Relaxed structures: MgZnO2

In MgZnO2, every Mg atom was replaced by Ca or Cd. Each began in the structure of MgZnO2, and the atoms and the lattice relaxed within its symmetry.

CaZnO2 (P3m1), relaxed in PBE (VASP):
{"group": "P3m1", "cell": {"a": 3.563, "c": 5.505}, "sites": [["Ca", "1a", 0, 0, 0.9892], ["O", "1a", 0, 0, 0.4081], ["O", "1b", "1/3", "2/3", 0.8602], ["Zn", "1b", "1/3", "2/3", 0.5032]]}
